Relaxed structures from a DFT study of Re on Zr's site in ZrO2 (Pca21)

They can include metastable forms and reference structures, such as a clean host or a free molecule. Learned potentials proposed many of the starting structures, and made any amorphous part.

A periodic cell (O64ReZr31, charge +3), relaxed in r2SCAN:
96
Lattice="10.5722 0 0 5.2861 -10.1442 0 5.2861 0 -10.1948" pbc="T T T"
Zr 16.04 -8.966 -10.181
Zr 13.403 -6.236 -10.173
Zr 8.166 -1.252 -10.152
Zr 18.569 -6.232 -10.131
O 20.12 -9.899 -9.023
O 6.736 -0.126 -8.98
O 14.712 -9.98 -8.897
O 11.984 -5.284 -8.9
O 17.262 -5.228 -8.91
O 9.346 -4.886 -8.914
O 14.622 -4.883 -8.926
O 12.095 -0.133 -8.885
O 11.206 -8.021 -8.561
O 16.564 -7.904 -8.399
O 13.901 -7.265 -8.372
O 8.628 -7.24 -8.354
O 6.017 -2.858 -8.397
O 11.295 -2.867 -8.411
O 13.942 -2.137 -8.383
O 8.657 -2.173 -8.348
Zr 13.043 -3.865 -7.651
Zr 13.111 -8.977 -7.646
Zr 18.307 -8.885 -7.573
Zr 10.398 -6.234 -7.635
Zr 15.678 -6.239 -7.623
Zr 7.77 -3.875 -7.631
Zr 5.155 -1.208 -7.626
Zr 10.466 -1.188 -7.603
O 9.139 -9.958 -6.418
O 6.501 -5.243 -6.37
O 11.782 -5.235 -6.367
O 9.159 -4.888 -6.379
O 14.414 -4.877 -6.37
O 6.521 -0.174 -6.398
O 14.428 -9.944 -6.349
O 11.77 -0.149 -6.307
O 12.454 -7.907 -5.928
O 9.833 -7.28 -5.861
O 12.488 -2.844 -5.862
O 7.18 -7.929 -5.796
O 15.129 -7.259 -5.812
O 7.212 -2.873 -5.83
O 4.576 -2.171 -5.834
O 9.857 -2.183 -5.81
Zr 10.733 -8.962 -5.122
Zr 8.095 -6.236 -5.109
Zr 13.355 -6.249 -5.111
Zr 5.437 -3.868 -5.107
Zr 10.739 -3.879 -5.095
Zr 8.083 -1.181 -5.101
Zr 13.367 -1.173 -5.096
Zr 15.992 -8.94 -5.038
O 14.62 -9.971 -3.789
O 9.347 -9.939 -3.831
O 6.694 -5.265 -3.827
O 12.006 -5.256 -3.81
O 9.349 -4.891 -3.824
O 14.634 -4.87 -3.832
O 6.696 -0.182 -3.833
O 12.009 -0.196 -3.735
O 11.309 -7.933 -3.318
O 8.638 -7.262 -3.277
O 13.968 -7.279 -3.275
O 6.006 -2.893 -3.269
O 11.3 -2.89 -3.279
O 3.367 -2.206 -3.3
O 8.636 -2.196 -3.262
O 6.02 -7.951 -3.219
Zr 7.81 -8.944 -2.558
Zr 13.034 -8.944 -2.565
Zr 5.147 -6.214 -2.641
Zr 10.416 -6.249 -2.555
Zr 7.769 -3.899 -2.555
Zr 5.118 -1.195 -2.568
Zr 10.382 -1.226 -2.574
Zr 13.067 -3.896 -2.547
O 9.109 -10.014 -1.263
O 6.507 -5.355 -1.258
O 11.766 -5.245 -1.253
O 3.864 -5.047 -1.264
O 9.15 -4.89 -1.267
O 6.523 -0.197 -1.264
O 14.508 -9.87 -1.206
O 1.072 -0.102 -1.172
O 9.801 -7.319 -0.762
O 1.92 -2.85 -0.756
O 4.577 -2.262 -0.759
O 12.527 -7.926 -0.749
O 7.232 -2.921 -0.717
O 9.847 -2.174 -0.748
O 7.156 -8.083 -0.584
O 4.663 -7.527 -0.59
Re 5.488 -9 -0.004
Zr 5.46 -3.934 -0.003
Zr 10.716 -3.869 -0.013
Zr 8.081 -1.214 -0.009

A periodic cell (O64ReZr31, charge +1, atomic moments summing to 1.9 μB), relaxed in r2SCAN:
96
Lattice="10.5722 0 0 5.2861 -10.1442 0 5.2861 0 -10.1948" pbc="T T T"
Re 10.782 -8.98 -10.173
Zr 13.373 -6.255 -10.189
Zr 18.653 -6.281 -10.164
Zr 10.744 -3.898 -10.19
Zr 8.115 -1.209 -10.186
O 19.974 -9.884 -8.961
O 6.677 -0.159 -8.955
O 14.649 -9.963 -8.913
O 11.998 -5.261 -8.904
O 17.283 -5.253 -8.917
O 9.36 -4.879 -8.904
O 14.634 -4.885 -8.916
O 12.019 -0.176 -8.91
O 11.245 -7.974 -8.537
O 16.56 -7.942 -8.385
O 13.905 -7.265 -8.372
O 5.998 -2.873 -8.377
O 11.28 -2.878 -8.371
O 8.63 -2.175 -8.364
O 13.923 -2.15 -8.374
O 8.621 -7.231 -8.329
Zr 13.073 -8.972 -7.655
Zr 5.122 -1.179 -7.656
Zr 18.334 -8.941 -7.635
Zr 15.691 -6.252 -7.642
Zr 10.405 -6.245 -7.645
Zr 7.764 -3.888 -7.641
Zr 13.052 -3.874 -7.646
Zr 10.426 -1.182 -7.632
O 9.141 -9.963 -6.386
O 14.423 -9.952 -6.366
O 6.496 -5.255 -6.365
O 11.784 -5.246 -6.368
O 9.15 -4.89 -6.368
O 14.422 -4.885 -6.362
O 6.507 -0.183 -6.388
O 11.783 -0.177 -6.347
O 12.472 -7.924 -5.899
O 7.21 -7.949 -5.818
O 9.858 -7.271 -5.839
O 15.136 -7.27 -5.828
O 7.224 -2.885 -5.816
O 12.505 -2.872 -5.83
O 4.581 -2.187 -5.83
O 9.865 -2.187 -5.817
Zr 10.733 -8.964 -5.106
Zr 16.015 -8.955 -5.085
Zr 8.089 -6.253 -5.1
Zr 13.372 -6.256 -5.105
Zr 5.444 -3.884 -5.094
Zr 10.738 -3.885 -5.093
Zr 8.091 -1.187 -5.097
Zr 13.382 -1.185 -5.097
O 9.359 -9.956 -3.823
O 14.643 -9.966 -3.807
O 6.711 -5.265 -3.81
O 12.009 -5.259 -3.817
O 9.359 -4.888 -3.815
O 14.652 -4.896 -3.809
O 6.716 -0.179 -3.828
O 12.01 -0.198 -3.779
O 6.009 -7.948 -3.283
O 11.303 -7.944 -3.295
O 8.641 -7.266 -3.272
O 13.943 -7.275 -3.278
O 6.008 -2.882 -3.271
O 11.296 -2.885 -3.269
O 3.367 -2.206 -3.281
O 8.646 -2.183 -3.255
Zr 5.142 -6.266 -2.555
Zr 10.415 -6.257 -2.551
Zr 5.127 -1.187 -2.559
Zr 7.77 -8.951 -2.549
Zr 13.064 -8.955 -2.55
Zr 7.772 -3.889 -2.545
Zr 13.065 -3.904 -2.546
Zr 10.414 -1.191 -2.55
O 9.137 -9.983 -1.271
O 6.507 -5.279 -1.26
O 11.783 -5.262 -1.263
O 3.866 -4.966 -1.254
O 9.146 -4.893 -1.263
O 6.53 -0.195 -1.274
O 14.513 -9.892 -1.232
O 1.168 -0.129 -1.21
O 7.152 -7.991 -0.697
O 12.491 -7.949 -0.733
O 4.593 -7.396 -0.659
O 9.819 -7.295 -0.741
O 1.931 -2.872 -0.74
O 7.228 -2.886 -0.712
O 4.575 -2.216 -0.736
O 9.862 -2.185 -0.73
Zr 10.739 -8.969 -0.003
Zr 10.731 -3.89 -0.006
Zr 8.109 -1.174 -0.009

A periodic cell (O64ReZr31, charge -1, atomic moments summing to 2 μB), relaxed in r2SCAN:
96
Lattice="10.5722 0 0 5.2861 -10.1442 0 5.2861 0 -10.1948" pbc="T T T"
Zr 18.719 -6.31 -10.182
Re 11.094 -8.886 -9.945
O 14.64 -9.966 -8.965
O 20.01 -9.92 -8.997
O 11.995 -5.271 -8.903
O 17.294 -5.279 -8.926
O 9.358 -4.852 -8.907
O 14.64 -4.864 -8.916
O 6.695 -0.307 -8.874
O 12.018 -0.172 -8.932
O 16.562 -7.962 -8.366
O 13.922 -7.246 -8.402
O 5.985 -2.917 -8.357
O 11.299 -2.875 -8.388
O 8.645 -2.19 -8.388
O 8.612 -7.209 -8.318
O 13.921 -2.165 -8.347
O 11.172 -7.971 -8.132
Zr 18.377 -8.954 -7.686
Zr 13.021 -8.941 -7.693
Zr 15.703 -6.254 -7.66
Zr 7.758 -3.883 -7.66
Zr 5.111 -1.185 -7.672
Zr 10.415 -1.172 -7.679
Zr 10.386 -6.186 -7.6
Zr 13.056 -3.88 -7.637
O 9.159 -9.953 -6.402
O 14.444 -9.955 -6.428
O 6.497 -5.264 -6.365
O 9.132 -4.869 -6.352
O 14.433 -4.884 -6.359
O 6.51 -0.188 -6.369
O 11.811 -0.197 -6.392
O 11.788 -5.231 -6.346
O 9.877 -2.183 -5.862
O 7.245 -7.969 -5.837
O 12.536 -7.956 -5.784
O 15.158 -7.264 -5.843
O 9.87 -7.226 -5.762
O 7.222 -2.881 -5.828
O 12.512 -2.875 -5.818
O 4.58 -2.189 -5.809
Zr 16.025 -8.971 -5.151
Zr 10.75 -8.946 -5.122
Zr 8.082 -6.263 -5.09
Zr 13.401 -6.26 -5.075
Zr 5.451 -3.892 -5.087
Zr 10.733 -3.853 -5.067
Zr 8.102 -1.17 -5.135
Zr 13.387 -1.178 -5.116
O 9.35 -9.947 -3.851
O 14.649 -9.946 -3.881
O 12.02 -5.253 -3.814
O 6.732 -5.249 -3.809
O 9.371 -4.894 -3.817
O 14.672 -4.903 -3.793
O 6.712 -0.201 -3.83
O 11.991 -0.205 -3.825
O 11.27 -7.958 -3.277
O 6.001 -7.947 -3.349
O 8.631 -7.251 -3.256
O 6.003 -2.872 -3.277
O 11.287 -2.885 -3.253
O 3.349 -2.192 -3.282
O 8.671 -2.217 -3.347
O 13.937 -7.258 -3.236
Zr 7.743 -8.955 -2.585
Zr 13.052 -8.979 -2.561
Zr 10.427 -6.255 -2.56
Zr 7.78 -3.867 -2.566
Zr 5.117 -1.172 -2.575
Zr 5.16 -6.321 -2.483
Zr 13.072 -3.899 -2.542
Zr 10.391 -1.148 -2.529
O 8.975 0.001 -1.423
O 9.106 -9.953 -1.301
O 11.81 -5.267 -1.278
O 6.522 -5.217 -1.268
O 3.876 -4.926 -1.252
O 9.165 -4.866 -1.279
O 6.417 -0.168 -1.272
O 1.17 -0.107 -1.245
O 7.248 -7.863 -0.817
O 12.532 -7.974 -0.715
O 9.887 -7.235 -0.725
O 1.945 -2.88 -0.731
O 7.222 -2.86 -0.744
O 4.565 -2.202 -0.748
O 9.879 -2.215 -0.721
O 4.687 -7.31 -0.63
Zr 10.722 -8.943 -0.016
Zr 8.111 -6.207 -0.017
Zr 5.454 -3.877 -0.009
Zr 10.756 -3.896 -0.015
Zr 2.81 -1.178 -0.029
Zr 8.1 -1.166 -0.018

A periodic cell (O64ReZr31, charge -3), relaxed in r2SCAN:
96
Lattice="10.5722 0 0 5.2861 -10.1442 0 5.2861 0 -10.1948" pbc="T T T"
Zr 13.266 -6.417 -10.089
Re 11.328 -8.766 -9.888
O 14.662 -9.981 -8.978
O 19.986 -9.935 -8.986
O 12.013 -0.184 -8.959
O 11.964 -5.259 -8.869
O 17.289 -5.278 -8.927
O 9.342 -4.855 -8.928
O 14.627 -4.881 -8.906
O 6.688 -0.337 -8.862
O 16.555 -7.976 -8.363
O 5.974 -2.925 -8.356
O 11.3 -2.884 -8.381
O 8.641 -2.2 -8.397
O 13.922 -2.185 -8.355
O 8.606 -7.205 -8.324
O 13.91 -7.194 -8.227
O 11.101 -8.088 -7.88
Zr 18.397 -8.975 -7.725
Zr 12.992 -8.943 -7.681
Zr 15.718 -6.246 -7.656
Zr 7.761 -3.876 -7.676
Zr 13.07 -3.909 -7.652
Zr 5.105 -1.165 -7.689
Zr 10.405 -1.192 -7.699
Zr 10.395 -6.226 -7.622
O 9.167 -9.961 -6.412
O 14.466 -9.988 -6.439
O 6.511 -5.275 -6.354
O 9.151 -4.884 -6.374
O 6.526 -0.225 -6.355
O 11.834 -0.225 -6.441
O 11.815 -5.277 -6.337
O 14.455 -4.872 -6.347
O 7.27 -7.991 -5.865
O 9.884 -2.209 -5.861
O 15.183 -7.256 -5.825
O 7.236 -2.904 -5.824
O 12.517 -2.907 -5.823
O 4.588 -2.206 -5.816
O 12.583 -7.999 -5.658
O 9.884 -7.203 -5.725
Zr 16.027 -8.992 -5.208
Zr 13.397 -1.204 -5.154
Zr 10.765 -8.938 -5.142
Zr 8.087 -6.275 -5.098
Zr 13.429 -6.257 -5.054
Zr 5.462 -3.905 -5.069
Zr 10.741 -3.892 -5.077
Zr 8.107 -1.187 -5.134
O 9.358 -9.976 -3.895
O 14.649 -9.954 -3.897
O 11.97 -0.244 -3.896
O 6.764 -5.252 -3.788
O 12.022 -5.265 -3.798
O 9.377 -4.905 -3.818
O 14.695 -4.927 -3.787
O 6.712 -0.209 -3.833
O 5.987 -7.959 -3.455
O 8.646 -7.282 -3.308
O 5.991 -2.876 -3.271
O 11.269 -2.894 -3.271
O 3.34 -2.2 -3.305
O 8.646 -2.228 -3.337
O 11.239 -7.982 -3.226
O 13.936 -7.256 -3.196
Zr 7.725 -8.995 -2.684
Zr 13.045 -8.981 -2.579
Zr 5.114 -1.175 -2.584
Zr 10.378 -6.266 -2.527
Zr 7.791 -3.893 -2.517
Zr 13.053 -3.884 -2.526
Zr 10.394 -1.147 -2.538
Zr 5.195 -6.371 -2.447
O 14.27 -10.13 -1.436
O 9.119 -9.9 -1.35
O 11.786 -5.277 -1.269
O 3.849 -4.891 -1.263
O 9.132 -4.909 -1.271
O 6.429 -0.179 -1.29
O 1.177 -0.116 -1.322
O 6.473 -5.184 -1.236
O 7.157 -7.78 -1.131
O 4.543 -2.171 -0.765
O 12.524 -7.981 -0.71
O 9.835 -7.26 -0.658
O 1.909 -2.854 -0.749
O 7.206 -2.842 -0.731
O 9.859 -2.233 -0.738
O 4.662 -7.248 -0.639
Zr 2.755 -1.06 -0.053
Zr 10.726 -8.963 -0.032
Zr 13.445 -6.302 -0.01
Zr 10.725 -3.921 -0.013
Zr 5.421 -3.849 -0.015
Zr 8.118 -1.153 -0.028

A periodic cell (O64ReZr31, charge -2, atomic moments summing to 1 μB), relaxed in r2SCAN:
96
Lattice="10.5722 0 0 5.2861 -10.1442 0 5.2861 0 -10.1948" pbc="T T T"
Zr 13.296 -6.334 -10.145
Re 11.197 -8.745 -9.901
O 14.643 -9.96 -8.977
O 20.002 -9.885 -8.996
O 11.975 -5.251 -8.87
O 17.29 -5.268 -8.925
O 14.632 -4.866 -8.906
O 9.35 -4.848 -8.918
O 6.7 -0.268 -8.89
O 12.016 -0.173 -8.946
O 16.56 -7.962 -8.368
O 5.988 -2.898 -8.365
O 11.301 -2.867 -8.383
O 8.641 -2.184 -8.396
O 13.927 -2.155 -8.351
O 8.611 -7.195 -8.326
O 13.903 -7.21 -8.308
O 11.117 -8.069 -7.919
Zr 18.393 -8.958 -7.71
Zr 13.009 -8.941 -7.672
Zr 15.706 -6.246 -7.657
Zr 7.759 -3.873 -7.667
Zr 10.412 -1.17 -7.69
Zr 5.119 -1.145 -7.702
Zr 10.392 -6.211 -7.606
Zr 13.068 -3.881 -7.641
O 9.17 -9.953 -6.41
O 14.462 -9.97 -6.43
O 6.503 -5.262 -6.362
O 9.146 -4.876 -6.365
O 14.444 -4.874 -6.353
O 6.53 -0.223 -6.362
O 11.828 -0.205 -6.419
O 11.804 -5.253 -6.337
O 7.26 -7.975 -5.851
O 9.883 -2.197 -5.866
O 15.171 -7.257 -5.836
O 7.238 -2.896 -5.82
O 12.517 -2.889 -5.817
O 4.588 -2.194 -5.827
O 12.571 -7.987 -5.703
O 9.877 -7.206 -5.731
Zr 16.028 -8.976 -5.178
Zr 10.764 -8.938 -5.14
Zr 8.085 -6.266 -5.09
Zr 13.411 -6.252 -5.068
Zr 5.457 -3.889 -5.082
Zr 10.739 -3.871 -5.069
Zr 8.114 -1.18 -5.127
Zr 13.4 -1.19 -5.141
O 9.363 -9.964 -3.88
O 14.655 -9.947 -3.885
O 11.981 -0.228 -3.863
O 12.017 -5.259 -3.804
O 6.745 -5.249 -3.794
O 9.373 -4.893 -3.812
O 14.679 -4.909 -3.795
O 6.716 -0.203 -3.832
O 5.995 -7.949 -3.401
O 8.639 -7.266 -3.288
O 6.001 -2.875 -3.273
O 11.278 -2.883 -3.257
O 3.351 -2.195 -3.297
O 8.666 -2.219 -3.332
O 11.251 -7.972 -3.247
O 13.931 -7.251 -3.222
Zr 7.742 -8.987 -2.649
Zr 13.052 -8.975 -2.572
Zr 5.124 -1.172 -2.581
Zr 5.167 -6.332 -2.482
Zr 10.393 -6.267 -2.536
Zr 7.791 -3.88 -2.534
Zr 13.058 -3.889 -2.543
Zr 10.405 -1.133 -2.516
O 14.274 -10.126 -1.427
O 9.119 -9.948 -1.327
O 11.787 -5.265 -1.271
O 3.855 -4.902 -1.263
O 9.126 -4.902 -1.262
O 6.432 -0.173 -1.282
O 1.202 -0.095 -1.265
O 6.488 -5.212 -1.243
O 7.241 -7.855 -1.005
O 4.557 -2.191 -0.755
O 12.527 -7.969 -0.716
O 4.667 -7.269 -0.651
O 9.859 -7.253 -0.687
O 1.929 -2.869 -0.74
O 7.216 -2.848 -0.733
O 9.872 -2.223 -0.727
Zr 10.727 -8.952 -0.027
Zr 13.43 -6.294 -0.003
Zr 5.441 -3.866 -0.007
Zr 10.728 -3.912 -0.008
Zr 2.787 -1.147 -0.05
Zr 8.116 -1.149 -0.025

A periodic cell (O64ReZr31, atomic moments summing to 2.9 μB), relaxed in r2SCAN:
96
Lattice="10.5722 0 0 5.2861 -10.1442 0 5.2861 0 -10.1948" pbc="T T T"
Zr 18.682 -6.311 -10.178
Zr 13.393 -6.22 -10.189
Re 10.951 -8.893 -10.015
O 20.005 -9.913 -9.012
O 14.655 -9.965 -8.921
O 11.997 -5.261 -8.9
O 17.291 -5.269 -8.917
O 9.354 -4.866 -8.904
O 14.642 -4.876 -8.912
O 6.733 -0.153 -8.911
O 12.021 -0.176 -8.92
O 16.568 -7.953 -8.37
O 13.919 -7.257 -8.367
O 6.007 -2.871 -8.387
O 11.296 -2.876 -8.396
O 8.634 -2.181 -8.374
O 11.25 -7.943 -8.283
O 8.631 -7.233 -8.33
O 13.927 -2.161 -8.348
Zr 18.357 -8.954 -7.667
Zr 7.761 -3.89 -7.65
Zr 5.124 -1.176 -7.673
Zr 10.427 -1.19 -7.66
Zr 13.103 -8.951 -7.61
Zr 15.704 -6.255 -7.645
Zr 10.393 -6.201 -7.61
Zr 13.056 -3.877 -7.636
O 9.155 -9.958 -6.403
O 14.449 -9.967 -6.379
O 6.496 -5.264 -6.363
O 9.131 -4.885 -6.351
O 14.428 -4.888 -6.358
O 6.515 -0.192 -6.38
O 11.8 -0.193 -6.374
O 11.785 -5.241 -6.347
O 9.868 -2.2 -5.852
O 7.229 -7.969 -5.826
O 12.516 -7.96 -5.807
O 9.866 -7.256 -5.793
O 15.148 -7.278 -5.831
O 7.213 -2.893 -5.827
O 12.502 -2.879 -5.823
O 4.579 -2.188 -5.831
Zr 10.735 -8.968 -5.109
Zr 16.026 -8.975 -5.108
Zr 8.083 -6.273 -5.087
Zr 13.386 -6.259 -5.082
Zr 5.44 -3.89 -5.093
Zr 10.727 -3.872 -5.063
Zr 8.094 -1.198 -5.11
Zr 13.38 -1.185 -5.112
O 14.641 -9.967 -3.856
O 9.341 -9.959 -3.835
O 6.708 -5.271 -3.813
O 12.008 -5.268 -3.812
O 9.36 -4.917 -3.814
O 14.652 -4.909 -3.803
O 6.703 -0.214 -3.828
O 11.995 -0.212 -3.81
O 5.999 -7.963 -3.293
O 11.26 -7.971 -3.28
O 13.928 -7.276 -3.257
O 5.992 -2.894 -3.272
O 11.28 -2.9 -3.252
O 3.349 -2.211 -3.291
O 8.652 -2.239 -3.33
O 8.615 -7.274 -3.243
Zr 7.741 -8.98 -2.555
Zr 13.042 -8.988 -2.559
Zr 10.416 -6.274 -2.552
Zr 7.769 -3.9 -2.564
Zr 5.109 -1.194 -2.566
Zr 5.131 -6.302 -2.526
Zr 13.058 -3.909 -2.545
Zr 10.379 -1.173 -2.531
O 14.263 -10.134 -1.393
O 9.096 -9.985 -1.277
O 6.514 -5.285 -1.261
O 11.795 -5.278 -1.268
O 3.867 -4.955 -1.254
O 9.153 -4.887 -1.273
O 6.417 -0.19 -1.265
O 1.13 -0.131 -1.242
O 7.233 -7.96 -0.675
O 12.505 -7.975 -0.721
O 4.629 -7.376 -0.664
O 9.851 -7.265 -0.722
O 1.935 -2.884 -0.738
O 7.21 -2.897 -0.747
O 4.556 -2.225 -0.74
O 9.857 -2.23 -0.723
Zr 10.719 -8.962 -0.005
Zr 5.45 -3.906 -0.011
Zr 10.743 -3.903 -0.015
Zr 2.807 -1.205 -0.005
Zr 8.073 -1.198 -0.018

A periodic cell (O64ReZr31, charge +2, atomic moments summing to 1 μB), relaxed in r2SCAN:
96
Lattice="10.5722 0 0 5.2861 -10.1442 0 5.2861 0 -10.1948" pbc="T T T"
Re 10.783 -8.969 -10.188
Zr 16.033 -8.968 -10.188
Zr 13.395 -6.239 -10.171
Zr 8.133 -1.228 -10.175
Zr 18.603 -6.253 -10.144
O 20.049 -9.889 -8.993
O 6.707 -0.145 -8.971
O 14.682 -9.974 -8.906
O 11.996 -5.266 -8.898
O 17.277 -5.238 -8.912
O 9.357 -4.881 -8.909
O 14.63 -4.888 -8.919
O 12.063 -0.148 -8.897
O 11.221 -7.996 -8.526
O 16.565 -7.92 -8.396
O 13.909 -7.267 -8.369
O 6.008 -2.864 -8.388
O 11.289 -2.867 -8.398
O 8.643 -2.174 -8.362
O 13.934 -2.146 -8.383
O 8.618 -7.228 -8.34
Zr 5.139 -1.185 -7.652
Zr 13.087 -8.975 -7.65
Zr 18.329 -8.912 -7.604
Zr 10.404 -6.241 -7.637
Zr 15.687 -6.246 -7.627
Zr 7.77 -3.877 -7.634
Zr 13.048 -3.864 -7.646
Zr 10.445 -1.185 -7.618
O 9.14 -9.962 -6.399
O 14.424 -9.946 -6.357
O 6.498 -5.247 -6.365
O 11.779 -5.238 -6.364
O 9.152 -4.888 -6.37
O 14.416 -4.88 -6.366
O 6.512 -0.18 -6.392
O 11.775 -0.162 -6.331
O 12.461 -7.913 -5.915
O 12.492 -2.855 -5.85
O 7.195 -7.937 -5.81
O 9.841 -7.277 -5.847
O 15.135 -7.262 -5.816
O 7.219 -2.877 -5.823
O 4.578 -2.18 -5.841
O 9.859 -2.187 -5.818
Zr 10.735 -8.963 -5.112
Zr 16.004 -8.948 -5.063
Zr 13.359 -6.25 -5.109
Zr 8.092 -6.245 -5.1
Zr 5.44 -3.87 -5.105
Zr 10.736 -3.881 -5.09
Zr 8.09 -1.183 -5.098
Zr 13.376 -1.181 -5.101
O 9.354 -9.95 -3.826
O 14.636 -9.969 -3.798
O 6.697 -5.266 -3.816
O 12.007 -5.256 -3.81
O 9.352 -4.891 -3.816
O 14.643 -4.879 -3.824
O 6.709 -0.181 -3.829
O 12.013 -0.197 -3.769
O 11.304 -7.936 -3.31
O 8.632 -7.264 -3.267
O 13.955 -7.276 -3.283
O 6.009 -2.888 -3.272
O 11.3 -2.884 -3.274
O 3.369 -2.209 -3.297
O 8.647 -2.191 -3.259
O 6.014 -7.951 -3.243
Zr 7.793 -8.965 -2.559
Zr 13.051 -8.949 -2.558
Zr 10.412 -6.256 -2.551
Zr 5.14 -6.232 -2.614
Zr 5.125 -1.194 -2.563
Zr 10.407 -1.2 -2.554
Zr 7.772 -3.891 -2.548
Zr 13.064 -3.898 -2.545
O 9.13 -10.003 -1.268
O 6.505 -5.338 -1.253
O 11.769 -5.254 -1.255
O 3.864 -5.019 -1.261
O 9.146 -4.891 -1.262
O 6.525 -0.196 -1.268
O 14.504 -9.88 -1.225
O 1.145 -0.106 -1.211
O 9.804 -7.311 -0.751
O 4.571 -2.248 -0.756
O 12.498 -7.931 -0.747
O 1.927 -2.867 -0.749
O 7.231 -2.906 -0.719
O 9.856 -2.179 -0.74
O 7.16 -8.069 -0.602
O 4.594 -7.494 -0.621
Zr 5.461 -3.915 0
Zr 10.723 -3.877 -0.007
Zr 8.099 -1.189 -0.009

A periodic cell (O64ReZr31, charge -3), relaxed in r2SCAN:
96
Lattice="10.5722 0 0 5.2861 -10.1442 0 5.2861 0 -10.1948" pbc="T T T"
Zr 13.221 -6.38 -10.064
Re 11.034 -8.417 -9.693
O 14.616 -9.933 -8.974
O 19.88 -9.811 -8.969
O 9.34 -4.844 -8.955
O 11.966 -0.174 -8.969
O 11.992 -5.156 -8.869
O 17.272 -5.244 -8.924
O 14.635 -4.852 -8.897
O 6.675 -0.122 -8.95
O 16.517 -7.96 -8.36
O 5.997 -2.84 -8.372
O 11.296 -2.841 -8.378
O 8.621 -2.157 -8.368
O 13.935 -2.114 -8.367
O 8.543 -7.157 -8.269
O 13.87 -7.162 -8.189
Zr 18.342 -8.955 -7.709
O 11.097 -8.276 -7.655
Zr 10.436 -6.313 -7.684
Zr 7.774 -3.873 -7.671
Zr 10.403 -1.16 -7.703
Zr 5.133 -1.072 -7.738
Zr 13.058 -8.955 -7.623
Zr 15.71 -6.222 -7.647
Zr 13.087 -3.846 -7.647
O 14.497 -9.971 -6.412
O 9.175 -9.943 -6.407
O 6.517 -5.254 -6.368
O 11.838 -5.294 -6.361
O 9.173 -4.879 -6.398
O 14.463 -4.847 -6.357
O 6.579 -0.291 -6.364
O 11.835 -0.204 -6.442
O 9.897 -2.202 -5.853
O 7.258 -7.971 -5.834
O 15.193 -7.225 -5.8
O 7.261 -2.925 -5.799
O 12.521 -2.897 -5.814
O 4.6 -2.18 -5.846
O 9.898 -7.188 -5.683
O 12.629 -8.042 -5.612
Zr 16.041 -8.971 -5.17
Zr 10.777 -8.945 -5.166
Zr 8.106 -6.258 -5.105
Zr 13.411 -6.241 -5.083
Zr 5.461 -3.865 -5.096
Zr 10.742 -3.914 -5.107
Zr 8.126 -1.198 -5.119
Zr 13.411 -1.18 -5.149
O 9.364 -9.96 -3.882
O 14.648 -9.947 -3.885
O 11.98 -0.194 -3.923
O 6.734 -5.255 -3.8
O 12.005 -5.264 -3.812
O 9.364 -4.894 -3.825
O 14.662 -4.89 -3.818
O 6.714 -0.205 -3.836
O 5.977 -7.963 -3.374
O 8.607 -7.259 -3.254
O 5.985 -2.876 -3.269
O 11.271 -2.895 -3.264
O 3.348 -2.192 -3.305
O 8.646 -2.228 -3.317
O 11.231 -7.984 -3.215
O 13.918 -7.227 -3.212
Zr 7.712 -9.005 -2.606
Zr 13.054 -8.963 -2.587
Zr 5.125 -1.159 -2.585
Zr 5.157 -6.297 -2.536
Zr 10.354 -6.277 -2.524
Zr 7.786 -3.894 -2.525
Zr 13.043 -3.883 -2.548
Zr 10.411 -1.144 -2.535
O 14.315 -10.091 -1.422
O 1.368 -0.36 -1.415
O 9.166 -9.915 -1.317
O 11.782 -5.293 -1.269
O 3.856 -4.884 -1.289
O 9.133 -4.877 -1.267
O 6.464 -0.169 -1.299
O 6.474 -5.229 -1.238
O 7.135 -7.931 -0.928
O 12.516 -7.96 -0.699
O 4.605 -7.256 -0.735
O 9.796 -7.252 -0.652
O 1.959 -2.939 -0.69
O 7.214 -2.836 -0.739
O 4.555 -2.167 -0.75
O 9.879 -2.195 -0.713
Zr 2.76 -1.132 -0.064
Zr 10.72 -8.952 -0.045
Zr 13.411 -6.255 -0.013
Zr 5.438 -3.854 -0.009
Zr 10.719 -3.907 -0.012
Zr 8.111 -1.122 -0.042
